Relaxed structures: AgTl3Te2

One point defect at a time was put into AgTl3Te2: Te-on-Ag antisite; Tl-on-Ag antisite; Te-on-Tl antisite (8-fold site). The perfect cell has 24 atoms. Its lattice was held, and the atoms relaxed.

A neutral Te-on-Ag antisite in AgTl3Te2 (P21/c), 24-atom cell, relaxed in r2SCAN:
24
Lattice="0 7.6528 0 -4.4338 0 8.8627 11.223 0 0.0974" pbc="T T T"
Tl 7.79 7.494 0.261
Tl 3.096 3.787 0.369
Tl 0.31 1.679 1.413
Te 5.494 5.516 1.641
Ag 6.043 2.574 1.653
Te 0.765 5.907 1.814
Te 8.563 1.971 2.83
Tl 8.887 5.268 2.769
Ag 3.237 6.37 3.085
Te 3.772 1.712 3.179
Tl 1.299 3.689 4.309
Tl 6.334 7.576 4.251
Tl 0.67 0.254 4.629
Tl 5.72 3.93 4.653
Te -2.524 5.497 5.894
Te 3.33 5.853 5.859
Ag 3.695 1.123 6.029
Tl -2.061 2.239 5.953
Te 0.186 5.615 6.698
Te 6.189 1.737 7.279
Te 1.504 1.94 7.68
Tl 6.27 6.204 7.851
Tl 3.896 3.802 8.528
Tl -0.994 0.096 8.891

A neutral Te-on-Ag antisite in AgTl3Te2 (P21/c), 24-atom cell, relaxed in PBEsol:
24
Lattice="0 7.4278 0 -4.3251 0 8.6751 10.9808 0 0.1118" pbc="T T T"
Tl 7.604 7.291 0.247
Tl 2.966 3.655 0.333
Tl 0.324 1.613 1.408
Ag 5.879 2.466 1.588
Te 5.368 5.34 1.602
Te 0.709 5.682 1.763
Tl 8.652 5.187 2.746
Te 8.368 1.908 2.782
Ag 3.134 6.166 3.027
Te 3.656 1.633 3.102
Tl 1.247 3.559 4.214
Tl 6.195 7.327 4.203
Tl 0.621 0.214 4.529
Tl 5.708 3.798 4.553
Tl -1.939 2.196 5.824
Te -2.394 5.423 5.797
Te 3.332 5.671 5.762
Ag 3.639 1.133 5.93
Te 0.348 5.432 6.653
Te 6.102 1.733 7.145
Te 1.422 1.927 7.462
Tl 6.129 6.007 7.666
Tl 3.84 3.686 8.423
Tl -1.043 0.087 8.684

A neutral Tl-on-Ag antisite in AgTl3Te2 (P21/c), 24-atom cell, relaxed in r2SCAN:
24
Lattice="0 7.6528 0 -4.4338 0 8.8627 11.223 0 0.0974" pbc="T T T"
Tl 7.927 7.476 0.229
Tl 2.8 3.755 0.531
Tl 0.164 1.6 1.513
Ag 5.896 2.683 1.538
Te 5.425 5.608 1.568
Te 0.661 5.877 1.761
Te 8.423 2.062 2.766
Tl 8.8 5.379 2.881
Ag 3.143 6.506 2.931
Te 3.657 1.796 3.169
Tl 1.295 3.706 4.252
Tl 6.322 7.589 4.263
Tl 5.773 3.923 4.626
Tl 0.577 0.044 4.745
Te 3.34 5.963 5.69
Tl -2.001 2.456 5.876
Te -2.069 5.854 5.918
Ag 3.757 1.261 6.037
Te 6.251 1.719 7.325
Tl 0.762 4.955 7.312
Tl 6.417 6.051 7.596
Te 1.42 1.758 7.651
Tl 3.985 3.742 8.539
Tl -1.256 0.068 8.803

A neutral Tl-on-Ag antisite in AgTl3Te2 (P21/c), 24-atom cell, relaxed in PBEsol:
24
Lattice="0 7.4278 0 -4.3251 0 8.6751 10.9808 0 0.1118" pbc="T T T"
Tl 7.786 7.291 0.211
Tl 2.769 3.628 0.481
Tl 0.191 1.603 1.524
Ag 5.753 2.593 1.492
Te 5.364 5.452 1.595
Te 0.608 5.699 1.698
Te 8.228 1.969 2.72
Tl 8.581 5.228 2.815
Ag 3.054 6.273 2.853
Te 3.571 1.711 3.106
Tl 1.24 3.607 4.184
Tl 6.184 7.339 4.244
Tl 0.585 0.046 4.609
Tl 5.732 3.763 4.561
Te 3.342 5.813 5.58
Tl -1.895 2.328 5.758
Te -2.002 5.644 5.786
Ag 3.673 1.296 5.949
Te 6.153 1.662 7.218
Tl 0.796 4.93 7.189
Te 1.309 1.74 7.448
Tl 6.273 5.815 7.437
Tl 3.877 3.654 8.38
Tl -1.301 0.05 8.606

A neutral Te-on-Tl antisite (8-fold site) in AgTl3Te2 (P21/c), 24-atom cell, relaxed in r2SCAN:
24
Lattice="0 7.6528 0 -4.4338 0 8.8627 11.223 0 0.0974" pbc="T T T"
Tl 7.809 7.513 0.086
Tl 2.75 3.618 0.313
Te 5.36 5.51 1.297
Ag 5.776 2.579 1.481
Te 0.766 5.76 1.676
Te -0.761 0.994 2.011
Te 8.273 2.594 2.878
Ag 3.204 6.416 2.952
Tl 8.971 5.825 3.076
Te 3.653 1.701 3.163
Tl 6.232 0.051 4.144
Tl 1.044 3.585 4.16
Tl 5.654 3.983 4.638
Tl 0.659 0.006 4.928
Te 3.278 5.902 5.785
Tl -1.938 2.216 5.885
Ag 3.776 1.214 6.048
Te -1.607 5.494 6.159
Te 6.298 1.851 7.128
Ag 0.97 5.05 7.279
Te 1.488 2.139 7.536
Tl 6.633 6.218 7.505
Tl 4.093 3.893 8.532
Tl -1.125 0.067 8.806

A neutral Te-on-Tl antisite (8-fold site) in AgTl3Te2 (P21/c), 24-atom cell, relaxed in PBEsol:
24
Lattice="0 7.4278 0 -4.3251 0 8.6751 10.9808 0 0.1118" pbc="T T T"
Tl 7.67 7.366 0.14
Tl 2.751 3.476 0.296
Te 5.313 5.317 1.33
Ag 5.703 2.397 1.486
Te 0.722 5.571 1.579
Te -0.619 0.96 1.865
Te 8.138 2.52 2.858
Ag 3.114 6.193 2.857
Tl 8.72 5.702 2.996
Te 3.522 1.638 3.1
Tl 6.075 0.01 4.091
Tl 0.956 3.517 4.1
Tl 5.564 3.813 4.569
Tl 0.661 0.03 4.763
Te 3.233 5.749 5.66
Tl -1.889 2.068 5.804
Ag 3.713 1.209 5.953
Te -1.568 5.33 6.004
Te 6.163 1.832 7.115
Ag 0.959 4.986 7.163
Tl 6.461 5.999 7.292
Te 1.411 2.113 7.356
Tl 3.952 3.862 8.422
Tl -1.066 0.049 8.591
